Computed properties of Ba2AlSb (Amm2)

The starting structure is that of SrPb (Cmcm), with Sr replaced by Ba and Pb replaced by equal parts of Al and Sb in one ordered arrangement.

We optimised the atoms and lattice with plane-wave PBE in VASP, keeping the symmetry. For comparison we relaxed it with the machine-learned potential PET-OMat-S.

Computing times, on virtual CPUs of a shared server
Method | k-points | One run
PBE (VASP) | 9×8×8 | 3.3 min on 1 CPU
PET-OMat-S | n/a | under 1 s on 1 CPU
One run is the wall time to compute the 4-atom cell from scratch, at fixed geometry with those k-points, plus any analysis of its bands, orbitals and charges, which differs between methods.

The density of states is a broadened average over interpolated bands, and can be 20% or more from the value at the Fermi level itself. The Fermi velocity is from interpolated bands, which at times puts it 10 to 20% too low.

Orthorhombic, Amm2 (No. 38), with a = 4.573 Å, b = 5.246 Å, c = 12.645 Å
Al 2b (1/2, 0, 0.5703)
Sb 2a (0, 0, 0.4319)
Ba 2a (0, 0, 0.1379), 2b (1/2, 0, 0.8599)

At 0 K, PET-OMat-S finds no imaginary vibration in a supercell of 32 atoms.

Property | Method and value
Formation energy (eV/atom) | PBE gives −0.627, PET-OMat-S gives −0.611
Volume per atom (Å³) | PBE gives 37.92, PET-OMat-S gives 38.20
Bulk modulus (GPa) | PET-OMat-S gives 28
Density of states at E_F (states/eV per atom) | PBE gives 0.59
Mean Fermi velocity (10⁵ m/s) | PBE gives 2.7

It has no band gap in PBE.